Relaxed structures: CaSnO3

In CaSnO3, one Sn atom in 8 was replaced by Sc or Re. All runs used one cell of 40 atoms, in which the atoms and the lattice relaxed.

CaSnO3 (R-3), relaxed in r2SCAN+D3(BJ)-ATM:
{"group": "R-3", "cell": {"a": 5.492, "c": 15.242}, "sites": [["Ca", "6c", 0, 0, 0.1376], ["O", "18f", 0.0196, 0.6311, 0.9238], ["Sn", "6c", 0, 0, 0.3457]]}

Sc substituting for Sn in CaSnO3 (R-3), 1 in 8, spin-polarized, relaxed in r2SCAN:
{"group": "R3", "cell": {"a": 11.019, "c": 15.276}, "sites": [["Ca", "3a", 0, 0, 0.1371], ["Ca", "3a", 0, 0, 0.8596], ["Ca", "9b", 0.1663, 0.3345, 0.1962], ["Ca", "9b", 0.1669, 0.8326, 0.4709], ["O", "9b", 0.0097, 0.8153, 0.076], ["O", "9b", 0.0105, 0.3158, 0.0759], ["O", "9b", 0.021, 0.8615, 0.7447], ["O", "9b", 0.0268, 0.6766, 0.5911], ["O", "9b", 0.03, 0.1811, 0.5901], ["O", "9b", 0.1503, 0.475, 0.591], ["O", "9b", 0.1571, 0.0182, 0.2573], ["O", "9b", 0.1762, 0.1489, 0.4093], ["Sc", "3a", 0, 0, 0.6505], ["Sn", "3a", 0, 0, 0.3454], ["Sn", "9b", 0, 0.5005, 0.6545], ["Sn", "9b", 0.1661, 0.3334, 0.6787]]}

Sc substituting for Sn in CaSnO3 (R-3), 1 in 8, spin-polarized, relaxed in PBEsol:
{"group": "R3", "cell": {"a": 11.015, "c": 15.2}, "sites": [["Ca", "3a", 0, 0, 0.137], ["Ca", "3a", 0, 0, 0.8594], ["Ca", "9b", 0.1664, 0.3353, 0.1965], ["Ca", "9b", 0.1667, 0.8321, 0.4708], ["O", "9b", 0.0103, 0.8159, 0.0769], ["O", "9b", 0.0108, 0.3166, 0.0766], ["O", "9b", 0.0195, 0.8617, 0.7448], ["O", "9b", 0.0265, 0.6768, 0.5903], ["O", "9b", 0.0303, 0.1807, 0.5894], ["O", "9b", 0.151, 0.4749, 0.5903], ["O", "9b", 0.1565, 0.0171, 0.2566], ["O", "9b", 0.1768, 0.1495, 0.4101], ["Sc", "3a", 0, 0, 0.6504], ["Sn", "3a", 0, 0, 0.346], ["Sn", "9b", 0.0001, 0.5003, 0.654], ["Sn", "9b", 0.0007, 0.5001, 0.346]]}

Sc substituting for Sn in CaSnO3 (R-3), 1 in 8, spin-polarized, relaxed in r2SCAN+D3(BJ)-ATM:
{"group": "R3", "cell": {"a": 10.997, "c": 15.219}, "sites": [["Ca", "3a", 0, 0, 0.1371], ["Ca", "3a", 0, 0, 0.8597], ["Ca", "9b", 0.1663, 0.3345, 0.1962], ["Ca", "9b", 0.1669, 0.8326, 0.4709], ["O", "9b", 0.0098, 0.8154, 0.0762], ["O", "9b", 0.0105, 0.3159, 0.0761], ["O", "9b", 0.0209, 0.8616, 0.7449], ["O", "9b", 0.0268, 0.6766, 0.5909], ["O", "9b", 0.03, 0.1811, 0.5899], ["O", "9b", 0.1504, 0.475, 0.5909], ["O", "9b", 0.157, 0.0181, 0.2571], ["O", "9b", 0.1763, 0.149, 0.4095], ["Sc", "3a", 0, 0, 0.6505], ["Sn", "3a", 0, 0, 0.3456], ["Sn", "9b", 0, 0.5005, 0.6543], ["Sn", "9b", 0.0001, 0.4995, 0.3456]]}

Re substituting for Sn in CaSnO3 (R-3), 1 in 8, spin-polarized, relaxed in r2SCAN:
{"group": "R3", "cell": {"a": 10.999, "c": 15.255}, "sites": [["Ca", "3a", 0, 0, 0.1377], ["Ca", "3a", 0, 0, 0.8606], ["Ca", "9b", 0.0022, 0.5003, 0.1376], ["Ca", "9b", 0.1671, 0.832, 0.197], ["O", "9b", 0.0088, 0.3143, 0.0765], ["O", "9b", 0.0098, 0.8151, 0.0762], ["O", "9b", 0.0114, 0.8577, 0.7395], ["O", "9b", 0.0262, 0.1733, 0.5927], ["O", "9b", 0.0284, 0.6755, 0.5896], ["O", "9b", 0.1487, 0.4719, 0.5899], ["O", "9b", 0.1567, 0.0169, 0.2577], ["O", "9b", 0.1767, 0.148, 0.4097], ["Re", "3a", 0, 0, 0.657], ["Sn", "3a", 0, 0, 0.3458], ["Sn", "9b", 0.0001, 0.5008, 0.3453], ["Sn", "9b", 0.0003, 0.4995, 0.6545]]}

Re substituting for Sn in CaSnO3 (R-3), 1 in 8, spin-polarized, relaxed in PBEsol:
{"group": "R3", "cell": {"a": 11.004, "c": 15.168}, "sites": [["Ca", "3a", 0, 0, 0.1379], ["Ca", "3a", 0, 0, 0.8604], ["Ca", "9b", 0.0022, 0.5004, 0.1375], ["Ca", "9b", 0.1675, 0.8318, 0.1975], ["O", "9b", 0.009, 0.8576, 0.7391], ["O", "9b", 0.0094, 0.3151, 0.0774], ["O", "9b", 0.0107, 0.816, 0.0771], ["O", "9b", 0.0259, 0.1718, 0.5925], ["O", "9b", 0.0283, 0.6756, 0.5885], ["O", "9b", 0.1491, 0.4718, 0.5889], ["O", "9b", 0.156, 0.0157, 0.2571], ["O", "9b", 0.1773, 0.1486, 0.4107], ["Re", "3a", 0, 0, 0.6567], ["Sn", "3a", 0, 0, 0.3465], ["Sn", "9b", 0.0002, 0.4993, 0.654], ["Sn", "9b", 0.1657, 0.8323, 0.6792]]}

Re substituting for Sn in CaSnO3 (R-3), 1 in 8, spin-polarized, relaxed in r2SCAN+D3(BJ)-ATM:
{"group": "R3", "cell": {"a": 10.979, "c": 15.196}, "sites": [["Ca", "3a", 0, 0, 0.1377], ["Ca", "3a", 0, 0, 0.8606], ["Ca", "9b", 0.0023, 0.5003, 0.1376], ["Ca", "9b", 0.1671, 0.832, 0.1971], ["O", "9b", 0.0088, 0.3143, 0.0767], ["O", "9b", 0.0099, 0.8152, 0.0764], ["O", "9b", 0.0112, 0.8576, 0.7397], ["O", "9b", 0.0262, 0.1734, 0.5924], ["O", "9b", 0.0284, 0.6755, 0.5894], ["O", "9b", 0.1488, 0.472, 0.5897], ["O", "9b", 0.1567, 0.0168, 0.2575], ["O", "9b", 0.1768, 0.148, 0.4099], ["Re", "3a", 0, 0, 0.6569], ["Sn", "3a", 0, 0, 0.3459], ["Sn", "9b", 0.0001, 0.5008, 0.3454], ["Sn", "9b", 0.0003, 0.4995, 0.6544]]}
